Relaxed structures: B6P2AsSb3

Biaxial strain was applied to B6P2AsSb3 in the (10-10) plane. Positive strain is tensile. Indices refer to the conventional cell of the ordered crystal (P3m1). The atoms and the rest of the lattice relaxed, so that the only stress is the imposed one.

B6P2AsSb3 (P3m1), relaxed in LDA (VASP):
{"group": "P3m1", "cell": {"a": 3.453, "c": 17.194}, "sites": [["As", "1a", 0, 0, 0.6287], ["B", "1a", 0, 0, 0.1486], ["B", "1a", 0, 0, 0.5096], ["B", "1a", 0, 0, 0.8496], ["B", "1c", "2/3", "1/3", 0.3304], ["B", "1c", "2/3", "1/3", 0.6675], ["B", "1c", "2/3", "1/3", 0.9988], ["P", "1a", 0, 0, 0.9623], ["P", "1c", "2/3", "1/3", 0.1139], ["Sb", "1a", 0, 0, 0.2813], ["Sb", "1c", "2/3", "1/3", 0.4602], ["Sb", "1c", "2/3", "1/3", 0.7992]]}

B6P2AsSb3 (P3m1), relaxed in optPBE-vdW (VASP):
{"group": "P3m1", "cell": {"a": 3.518, "c": 17.504}, "sites": [["As", "1a", 0, 0, 0.6286], ["B", "1a", 0, 0, 0.1488], ["B", "1a", 0, 0, 0.5091], ["B", "1a", 0, 0, 0.8496], ["B", "1c", "2/3", "1/3", 0.3301], ["B", "1c", "2/3", "1/3", 0.6677], ["B", "1c", "2/3", "1/3", 0.999], ["P", "1a", 0, 0, 0.9619], ["P", "1c", "2/3", "1/3", 0.1136], ["Sb", "1a", 0, 0, 0.2816], ["Sb", "1c", "2/3", "1/3", 0.4603], ["Sb", "1c", "2/3", "1/3", 0.7996]]}

B6P2AsSb3 (P3m1), relaxed in r2SCAN+rVV10 (our DFT code):
{"group": "P3m1", "cell": {"a": 3.475, "c": 17.3}, "sites": [["As", "1a", 0, 0, 0.6284], ["B", "1a", 0, 0, 0.1495], ["B", "1a", 0, 0, 0.5091], ["B", "1a", 0, 0, 0.8488], ["B", "1c", "2/3", "1/3", 0.3305], ["B", "1c", "2/3", "1/3", 0.6674], ["B", "1c", "2/3", "1/3", 0.9989], ["P", "1a", 0, 0, 0.9617], ["P", "1c", "2/3", "1/3", 0.1141], ["Sb", "1a", 0, 0, 0.2822], ["Sb", "1c", "2/3", "1/3", 0.4604], ["Sb", "1c", "2/3", "1/3", 0.799]]}

B6P2AsSb3 (P3m1), -0.8% biaxial strain in the (10-10) plane, relaxed in r2SCAN (our DFT code):
{"group": "Cm", "cell": {"a": 6.046, "b": 3.455, "c": 17.193, "beta": 90.01}, "sites": [["As", "2a", 0.4998, 0.5, 0.6284], ["B", "2a", 0.1662, 0.5, 0.9989], ["B", "2a", 0.167, 0.5, 0.6674], ["B", "2a", 0.1675, 0.5, 0.3304], ["B", "2a", 0.4995, 0.5, 0.8487], ["B", "2a", 0.4996, 0.5, 0.509], ["B", "2a", 0.4999, 0.5, 0.1495], ["P", "2a", 0.1665, 0.5, 0.1142], ["P", "2a", 0.4996, 0.5, 0.9618], ["Sb", "2a", 0.1674, 0.5, 0.7991], ["Sb", "2a", 0.1674, 0.5, 0.4604], ["Sb", "2a", 0.4996, 0.5, 0.2822]]}

B6P2AsSb3 (P3m1), -0.8% biaxial strain in the (10-10) plane, relaxed in PBEsol (our DFT code):
{"group": "Cm", "cell": {"a": 6.021, "b": 3.438, "c": 17.112, "beta": 90.01}, "sites": [["As", "2a", 0.4996, 0.5, 0.6288], ["B", "2a", 0.1664, 0.5, 0.9988], ["B", "2a", 0.167, 0.5, 0.6675], ["B", "2a", 0.1677, 0.5, 0.3302], ["B", "2a", 0.4994, 0.5, 0.8492], ["B", "2a", 0.4994, 0.5, 0.5093], ["B", "2a", 0.4998, 0.5, 0.1488], ["P", "2a", 0.1668, 0.5, 0.1142], ["P", "2a", 0.4994, 0.5, 0.9625], ["Sb", "2a", 0.1674, 0.5, 0.7992], ["Sb", "2a", 0.1676, 0.5, 0.4601], ["Sb", "2a", 0.4995, 0.5, 0.2814]]}

B6P2AsSb3 (P3m1), -0.8% biaxial strain in the (10-10) plane, relaxed in LDA (VASP):
{"group": "Cm", "cell": {"a": 5.999, "b": 3.425, "c": 17.057, "beta": 90.01}, "sites": [["As", "2a", 0.4996, 0.5, 0.6289], ["B", "2a", 0.1664, 0.5, 0.9988], ["B", "2a", 0.167, 0.5, 0.6675], ["B", "2a", 0.1676, 0.5, 0.3302], ["B", "2a", 0.4994, 0.5, 0.8495], ["B", "2a", 0.4994, 0.5, 0.5095], ["B", "2a", 0.4998, 0.5, 0.1485], ["P", "2a", 0.1668, 0.5, 0.1141], ["P", "2a", 0.4994, 0.5, 0.9625], ["Sb", "2a", 0.1675, 0.5, 0.7992], ["Sb", "2a", 0.1677, 0.5, 0.4601], ["Sb", "2a", 0.4994, 0.5, 0.2812]]}

B6P2AsSb3 (P3m1), -0.8% biaxial strain in the (10-10) plane, relaxed in r2SCAN+rVV10 (our DFT code):
{"group": "Cm", "cell": {"a": 6.033, "b": 3.447, "c": 17.162, "beta": 90.01}, "sites": [["As", "2a", 0.4998, 0.5, 0.6285], ["B", "2a", 0.1662, 0.5, 0.9989], ["B", "2a", 0.167, 0.5, 0.6673], ["B", "2a", 0.1675, 0.5, 0.3304], ["B", "2a", 0.4995, 0.5, 0.8488], ["B", "2a", 0.4995, 0.5, 0.5091], ["B", "2a", 0.4999, 0.5, 0.1495], ["P", "2a", 0.1666, 0.5, 0.1143], ["P", "2a", 0.4996, 0.5, 0.9619], ["Sb", "2a", 0.1674, 0.5, 0.799], ["Sb", "2a", 0.1675, 0.5, 0.4603], ["Sb", "2a", 0.4996, 0.5, 0.2821]]}

B6P2AsSb3 (P3m1), -0.8% biaxial strain in the (10-10) plane, relaxed in HISS (our DFT code):
{"group": "Cm", "cell": {"a": 6.0, "b": 3.429, "c": 17.055, "beta": 90.01}, "sites": [["As", "2a", 0.4998, 0.5, 0.6285], ["B", "2a", 0.1664, 0.5, 0.9988], ["B", "2a", 0.167, 0.5, 0.6673], ["B", "2a", 0.1675, 0.5, 0.3304], ["B", "2a", 0.4995, 0.5, 0.8483], ["B", "2a", 0.4995, 0.5, 0.5088], ["B", "2a", 0.4998, 0.5, 0.1497], ["P", "2a", 0.1665, 0.5, 0.1145], ["P", "2a", 0.4997, 0.5, 0.9619], ["Sb", "2a", 0.1673, 0.5, 0.7991], ["Sb", "2a", 0.1673, 0.5, 0.4604], ["Sb", "2a", 0.4997, 0.5, 0.2824]]}

B6P2AsSb3 (P3m1), -0.8% biaxial strain in the (10-10) plane, relaxed in HSE06 (VASP):
{"group": "Cm", "cell": {"a": 6.026, "b": 3.443, "c": 17.127, "beta": 90.01}, "sites": [["As", "2a", 0.4998, 0.5, 0.6286], ["B", "2a", 0.1664, 0.5, 0.9988], ["B", "2a", 0.167, 0.5, 0.6673], ["B", "2a", 0.1676, 0.5, 0.3303], ["B", "2a", 0.4994, 0.5, 0.8489], ["B", "2a", 0.4995, 0.5, 0.5091], ["B", "2a", 0.4998, 0.5, 0.1492], ["P", "2a", 0.1666, 0.5, 0.1142], ["P", "2a", 0.4996, 0.5, 0.962], ["Sb", "2a", 0.1673, 0.5, 0.7992], ["Sb", "2a", 0.1674, 0.5, 0.4604], ["Sb", "2a", 0.4997, 0.5, 0.282]]}

B6P2AsSb3 (P3m1), -1.6% biaxial strain in the (10-10) plane, relaxed in r2SCAN (our DFT code):
{"group": "Cm", "cell": {"a": 6.061, "b": 3.427, "c": 17.054, "beta": 90.02}, "sites": [["As", "2a", 0.4996, 0.5, 0.6286], ["B", "2a", 0.1658, 0.5, 0.9989], ["B", "2a", 0.1673, 0.5, 0.6673], ["B", "2a", 0.1684, 0.5, 0.3303], ["B", "2a", 0.499, 0.5, 0.8487], ["B", "2a", 0.499, 0.5, 0.5089], ["B", "2a", 0.4998, 0.5, 0.1494], ["P", "2a", 0.1665, 0.5, 0.1144], ["P", "2a", 0.4992, 0.5, 0.962], ["Sb", "2a", 0.1681, 0.5, 0.7991], ["Sb", "2a", 0.1683, 0.5, 0.4604], ["Sb", "2a", 0.4992, 0.5, 0.2821]]}

B6P2AsSb3 (P3m1), -1.6% biaxial strain in the (10-10) plane, relaxed in PBEsol (our DFT code):
{"group": "Cm", "cell": {"a": 6.036, "b": 3.41, "c": 16.974, "beta": 90.01}, "sites": [["As", "2a", 0.4994, 0.5, 0.6289], ["B", "2a", 0.1662, 0.5, 0.9987], ["B", "2a", 0.1674, 0.5, 0.6675], ["B", "2a", 0.1685, 0.5, 0.3301], ["B", "2a", 0.4988, 0.5, 0.5092], ["B", "2a", 0.4988, 0.5, 0.8492], ["B", "2a", 0.4996, 0.5, 0.1486], ["P", "2a", 0.1668, 0.5, 0.1144], ["P", "2a", 0.4991, 0.5, 0.9627], ["Sb", "2a", 0.1681, 0.5, 0.7992], ["Sb", "2a", 0.1683, 0.5, 0.46], ["Sb", "2a", 0.499, 0.5, 0.2813]]}

B6P2AsSb3 (P3m1), -1.6% biaxial strain in the (10-10) plane, relaxed in LDA (VASP):
{"group": "Cm", "cell": {"a": 6.016, "b": 3.398, "c": 16.919, "beta": 90.01}, "sites": [["As", "2a", 0.4993, 0.5, 0.629], ["B", "2a", 0.1662, 0.5, 0.9987], ["B", "2a", 0.1674, 0.5, 0.6674], ["B", "2a", 0.1686, 0.5, 0.3301], ["B", "2a", 0.4987, 0.5, 0.5095], ["B", "2a", 0.4987, 0.5, 0.8495], ["B", "2a", 0.4996, 0.5, 0.1483], ["P", "2a", 0.1668, 0.5, 0.1143], ["P", "2a", 0.4991, 0.5, 0.9627], ["Sb", "2a", 0.1682, 0.5, 0.7993], ["Sb", "2a", 0.1684, 0.5, 0.4601], ["Sb", "2a", 0.499, 0.5, 0.2811]]}

B6P2AsSb3 (P3m1), -1.6% biaxial strain in the (10-10) plane, relaxed in r2SCAN+rVV10 (our DFT code):
{"group": "Cm", "cell": {"a": 6.048, "b": 3.419, "c": 17.024, "beta": 90.02}, "sites": [["As", "2a", 0.4995, 0.5, 0.6286], ["B", "2a", 0.1659, 0.5, 0.9989], ["B", "2a", 0.1673, 0.5, 0.6673], ["B", "2a", 0.1685, 0.5, 0.3303], ["B", "2a", 0.4989, 0.5, 0.8487], ["B", "2a", 0.499, 0.5, 0.509], ["B", "2a", 0.4997, 0.5, 0.1493], ["P", "2a", 0.1666, 0.5, 0.1145], ["P", "2a", 0.4991, 0.5, 0.9621], ["Sb", "2a", 0.1681, 0.5, 0.799], ["Sb", "2a", 0.1683, 0.5, 0.4603], ["Sb", "2a", 0.4991, 0.5, 0.282]]}

B6P2AsSb3 (P3m1), -1.6% biaxial strain in the (10-10) plane, relaxed in HISS (our DFT code):
{"group": "Cm", "cell": {"a": 6.014, "b": 3.402, "c": 16.917, "beta": 90.01}, "sites": [["As", "2a", 0.4996, 0.5, 0.6286], ["B", "2a", 0.1662, 0.5, 0.9987], ["B", "2a", 0.1674, 0.5, 0.6673], ["B", "2a", 0.1684, 0.5, 0.3303], ["B", "2a", 0.4989, 0.5, 0.8482], ["B", "2a", 0.499, 0.5, 0.5087], ["B", "2a", 0.4996, 0.5, 0.1497], ["P", "2a", 0.1664, 0.5, 0.1147], ["P", "2a", 0.4994, 0.5, 0.962], ["Sb", "2a", 0.1679, 0.5, 0.7991], ["Sb", "2a", 0.168, 0.5, 0.4604], ["Sb", "2a", 0.4993, 0.5, 0.2824]]}

B6P2AsSb3 (P3m1), -1.6% biaxial strain in the (10-10) plane, relaxed in HSE06 (VASP):
{"group": "Cm", "cell": {"a": 6.039, "b": 3.416, "c": 16.989, "beta": 90.01}, "sites": [["As", "2a", 0.4997, 0.5, 0.6287], ["B", "2a", 0.1661, 0.5, 0.9987], ["B", "2a", 0.1675, 0.5, 0.6672], ["B", "2a", 0.1684, 0.5, 0.3302], ["B", "2a", 0.4989, 0.5, 0.8487], ["B", "2a", 0.4989, 0.5, 0.509], ["B", "2a", 0.4996, 0.5, 0.1492], ["P", "2a", 0.1663, 0.5, 0.1144], ["P", "2a", 0.4994, 0.5, 0.9621], ["Sb", "2a", 0.1679, 0.5, 0.7992], ["Sb", "2a", 0.1679, 0.5, 0.4604], ["Sb", "2a", 0.4993, 0.5, 0.2821]]}

B6P2AsSb3 (P3m1), -2.4% biaxial strain in the (10-10) plane, relaxed in r2SCAN (our DFT code):
{"group": "Cm", "cell": {"a": 6.078, "b": 3.399, "c": 16.915, "beta": 90.02}, "sites": [["As", "2a", 0.4992, 0.5, 0.6287], ["B", "2a", 0.1655, 0.5, 0.9988], ["B", "2a", 0.1676, 0.5, 0.6673], ["B", "2a", 0.1694, 0.5, 0.3301], ["B", "2a", 0.4984, 0.5, 0.8486], ["B", "2a", 0.4984, 0.5, 0.5089], ["B", "2a", 0.4996, 0.5, 0.1492], ["P", "2a", 0.1664, 0.5, 0.1146], ["P", "2a", 0.4987, 0.5, 0.9623], ["Sb", "2a", 0.1689, 0.5, 0.7992], ["Sb", "2a", 0.1692, 0.5, 0.4603], ["Sb", "2a", 0.4987, 0.5, 0.282]]}

B6P2AsSb3 (P3m1), -2.4% biaxial strain in the (10-10) plane, relaxed in PBEsol (our DFT code):
{"group": "Cm", "cell": {"a": 6.059, "b": 3.382, "c": 16.836, "beta": 90.02}, "sites": [["As", "2a", 0.499, 0.5, 0.6291], ["B", "2a", 0.166, 0.5, 0.9987], ["B", "2a", 0.168, 0.5, 0.6674], ["B", "2a", 0.1697, 0.5, 0.3299], ["B", "2a", 0.4979, 0.5, 0.8492], ["B", "2a", 0.4981, 0.5, 0.5091], ["B", "2a", 0.4992, 0.5, 0.1483], ["P", "2a", 0.167, 0.5, 0.1146], ["P", "2a", 0.4981, 0.5, 0.9632], ["Sb", "2a", 0.1692, 0.5, 0.7993], ["Sb", "2a", 0.1694, 0.5, 0.46], ["Sb", "2a", 0.4984, 0.5, 0.2811]]}

B6P2AsSb3 (P3m1), -2.4% biaxial strain in the (10-10) plane, relaxed in LDA (VASP):
{"group": "Cm", "cell": {"a": 6.039, "b": 3.37, "c": 16.782, "beta": 90.03}, "sites": [["As", "2a", 0.499, 0.5, 0.6292], ["B", "2a", 0.166, 0.5, 0.9987], ["B", "2a", 0.168, 0.5, 0.6673], ["B", "2a", 0.1697, 0.5, 0.3299], ["B", "2a", 0.4978, 0.5, 0.8495], ["B", "2a", 0.498, 0.5, 0.5094], ["B", "2a", 0.4993, 0.5, 0.148], ["P", "2a", 0.167, 0.5, 0.1144], ["P", "2a", 0.4982, 0.5, 0.9632], ["Sb", "2a", 0.1692, 0.5, 0.7994], ["Sb", "2a", 0.1695, 0.5, 0.46], ["Sb", "2a", 0.4983, 0.5, 0.2809]]}

B6P2AsSb3 (P3m1), -2.4% biaxial strain in the (10-10) plane, relaxed in optPBE-vdW (VASP):
{"group": "Cm", "cell": {"a": 6.141, "b": 3.433, "c": 17.084, "beta": 90.02}, "sites": [["As", "2a", 0.4991, 0.5, 0.629], ["B", "2a", 0.1651, 0.5, 0.9989], ["B", "2a", 0.1676, 0.5, 0.6675], ["B", "2a", 0.1692, 0.5, 0.3298], ["B", "2a", 0.4985, 0.5, 0.509], ["B", "2a", 0.4986, 0.5, 0.8494], ["B", "2a", 0.4998, 0.5, 0.1485], ["P", "2a", 0.1664, 0.5, 0.1141], ["P", "2a", 0.4986, 0.5, 0.9625], ["Sb", "2a", 0.1692, 0.5, 0.7996], ["Sb", "2a", 0.1693, 0.5, 0.4602], ["Sb", "2a", 0.4985, 0.5, 0.2814]]}

B6P2AsSb3 (P3m1), -2.4% biaxial strain in the (10-10) plane, relaxed in r2SCAN+rVV10 (our DFT code):
{"group": "Cm", "cell": {"a": 6.065, "b": 3.391, "c": 16.885, "beta": 90.02}, "sites": [["As", "2a", 0.4992, 0.5, 0.6287], ["B", "2a", 0.1656, 0.5, 0.9988], ["B", "2a", 0.1677, 0.5, 0.6672], ["B", "2a", 0.1694, 0.5, 0.3302], ["B", "2a", 0.4983, 0.5, 0.5089], ["B", "2a", 0.4983, 0.5, 0.8486], ["B", "2a", 0.4995, 0.5, 0.1492], ["P", "2a", 0.1665, 0.5, 0.1146], ["P", "2a", 0.4987, 0.5, 0.9623], ["Sb", "2a", 0.1689, 0.5, 0.7991], ["Sb", "2a", 0.1691, 0.5, 0.4603], ["Sb", "2a", 0.4987, 0.5, 0.2819]]}

B6P2AsSb3 (P3m1), -2.4% biaxial strain in the (10-10) plane, relaxed in HISS (our DFT code):
{"group": "Cm", "cell": {"a": 6.025, "b": 3.374, "c": 16.78, "beta": 90.01}, "sites": [["As", "2a", 0.4997, 0.5, 0.6286], ["B", "2a", 0.1659, 0.5, 0.9987], ["B", "2a", 0.1679, 0.5, 0.6671], ["B", "2a", 0.1691, 0.5, 0.3302], ["B", "2a", 0.4984, 0.5, 0.5085], ["B", "2a", 0.4984, 0.5, 0.848], ["B", "2a", 0.4994, 0.5, 0.1498], ["P", "2a", 0.1661, 0.5, 0.1149], ["P", "2a", 0.4994, 0.5, 0.962], ["Sb", "2a", 0.1684, 0.5, 0.799], ["Sb", "2a", 0.1684, 0.5, 0.4606], ["Sb", "2a", 0.4991, 0.5, 0.2826]]}

B6P2AsSb3 (P3m1), -2.4% biaxial strain in the (10-10) plane, relaxed in HSE06 (VASP):
{"group": "Cm", "cell": {"a": 6.052, "b": 3.388, "c": 16.851, "beta": 90.01}, "sites": [["As", "2a", 0.4997, 0.5, 0.6288], ["B", "2a", 0.1659, 0.5, 0.9987], ["B", "2a", 0.168, 0.5, 0.667], ["B", "2a", 0.1692, 0.5, 0.3301], ["B", "2a", 0.4983, 0.5, 0.5089], ["B", "2a", 0.4984, 0.5, 0.8485], ["B", "2a", 0.4994, 0.5, 0.1493], ["P", "2a", 0.166, 0.5, 0.1147], ["P", "2a", 0.4994, 0.5, 0.9622], ["Sb", "2a", 0.1684, 0.5, 0.4606], ["Sb", "2a", 0.1684, 0.5, 0.7991], ["Sb", "2a", 0.4991, 0.5, 0.2823]]}

B6P2AsSb3 (P3m1), -2.4% biaxial strain in the (10-10) plane, other dimensions held, relaxed in r2SCAN (our DFT code):
{"group": "Cm", "cell": {"a": 6.033, "b": 3.399, "c": 16.915, "beta": 90.0}, "sites": [["As", "2a", 0.4994, 0.5, 0.3713], ["B", "2a", 0.1659, 0.5, 0.0012], ["B", "2a", 0.1674, 0.5, 0.3327], ["B", "2a", 0.1687, 0.5, 0.6697], ["B", "2a", 0.4987, 0.5, 0.1512], ["B", "2a", 0.4987, 0.5, 0.491], ["B", "2a", 0.4996, 0.5, 0.8508], ["P", "2a", 0.1666, 0.5, 0.8855], ["P", "2a", 0.499, 0.5, 0.0378], ["Sb", "2a", 0.1684, 0.5, 0.2009], ["Sb", "2a", 0.1686, 0.5, 0.5397], ["Sb", "2a", 0.499, 0.5, 0.7181]]}

B6P2AsSb3 (P3m1), -2.4% biaxial strain in the (10-10) plane, other dimensions held, relaxed in PBEsol (our DFT code):
{"group": "Cm", "cell": {"a": 6.002, "b": 3.382, "c": 16.836, "beta": 90.0}, "sites": [["As", "2a", 0.4993, 0.5, 0.3709], ["B", "2a", 0.1664, 0.5, 0.0013], ["B", "2a", 0.1676, 0.5, 0.3326], ["B", "2a", 0.1687, 0.5, 0.6699], ["B", "2a", 0.4985, 0.5, 0.4907], ["B", "2a", 0.4985, 0.5, 0.1507], ["B", "2a", 0.4994, 0.5, 0.8516], ["P", "2a", 0.167, 0.5, 0.8854], ["P", "2a", 0.499, 0.5, 0.037], ["Sb", "2a", 0.1683, 0.5, 0.2008], ["Sb", "2a", 0.1685, 0.5, 0.5401], ["Sb", "2a", 0.4988, 0.5, 0.7189]]}

B6P2AsSb3 (P3m1), -2.4% biaxial strain in the (10-10) plane, other dimensions held, relaxed in LDA (VASP):
{"group": "Cm", "cell": {"a": 5.981, "b": 3.37, "c": 16.782, "beta": 90.0}, "sites": [["As", "2a", 0.4992, 0.5, 0.3708], ["B", "2a", 0.1665, 0.5, 0.0014], ["B", "2a", 0.1676, 0.5, 0.3326], ["B", "2a", 0.1688, 0.5, 0.6699], ["B", "2a", 0.4984, 0.5, 0.4904], ["B", "2a", 0.4985, 0.5, 0.1504], ["B", "2a", 0.4995, 0.5, 0.8519], ["P", "2a", 0.1669, 0.5, 0.8856], ["P", "2a", 0.499, 0.5, 0.037], ["Sb", "2a", 0.1683, 0.5, 0.2008], ["Sb", "2a", 0.1684, 0.5, 0.5401], ["Sb", "2a", 0.4989, 0.5, 0.7192]]}

B6P2AsSb3 (P3m1), -2.4% biaxial strain in the (10-10) plane, other dimensions held, relaxed in r2SCAN+rVV10 (our DFT code):
{"group": "Cm", "cell": {"a": 6.019, "b": 3.391, "c": 16.885, "beta": 90.0}, "sites": [["As", "2a", 0.4993, 0.5, 0.3713], ["B", "2a", 0.166, 0.5, 0.0012], ["B", "2a", 0.1675, 0.5, 0.3327], ["B", "2a", 0.1688, 0.5, 0.6697], ["B", "2a", 0.4986, 0.5, 0.4909], ["B", "2a", 0.4987, 0.5, 0.1512], ["B", "2a", 0.4996, 0.5, 0.8508], ["P", "2a", 0.1667, 0.5, 0.8854], ["P", "2a", 0.499, 0.5, 0.0377], ["Sb", "2a", 0.1684, 0.5, 0.201], ["Sb", "2a", 0.1686, 0.5, 0.5398], ["Sb", "2a", 0.4989, 0.5, 0.7182]]}

B6P2AsSb3 (P3m1), -2.4% biaxial strain in the (10-10) plane, other dimensions held, relaxed in HISS (our DFT code):
{"group": "Cm", "cell": {"a": 5.987, "b": 3.374, "c": 16.78, "beta": 90.0}, "sites": [["As", "2a", 0.4997, 0.5, 0.3714], ["B", "2a", 0.1662, 0.5, 0.0013], ["B", "2a", 0.1677, 0.5, 0.3329], ["B", "2a", 0.1686, 0.5, 0.6697], ["B", "2a", 0.4986, 0.5, 0.4913], ["B", "2a", 0.4986, 0.5, 0.1518], ["B", "2a", 0.4994, 0.5, 0.8503], ["P", "2a", 0.1663, 0.5, 0.8852], ["P", "2a", 0.4995, 0.5, 0.0379], ["Sb", "2a", 0.168, 0.5, 0.2011], ["Sb", "2a", 0.1681, 0.5, 0.5396], ["Sb", "2a", 0.4992, 0.5, 0.7176]]}

B6P2AsSb3 (P3m1), -2.4% biaxial strain in the (10-10) plane, other dimensions held, relaxed in HSE06 (VASP):
{"group": "Cm", "cell": {"a": 6.012, "b": 3.388, "c": 16.851, "beta": 90.0}, "sites": [["As", "2a", 0.4997, 0.5, 0.3712], ["B", "2a", 0.1662, 0.5, 0.0014], ["B", "2a", 0.1677, 0.5, 0.3329], ["B", "2a", 0.1688, 0.5, 0.6697], ["B", "2a", 0.4985, 0.5, 0.4909], ["B", "2a", 0.4986, 0.5, 0.1513], ["B", "2a", 0.4994, 0.5, 0.8508], ["P", "2a", 0.1662, 0.5, 0.8854], ["P", "2a", 0.4996, 0.5, 0.0378], ["Sb", "2a", 0.168, 0.5, 0.5395], ["Sb", "2a", 0.168, 0.5, 0.201], ["Sb", "2a", 0.4993, 0.5, 0.718]]}
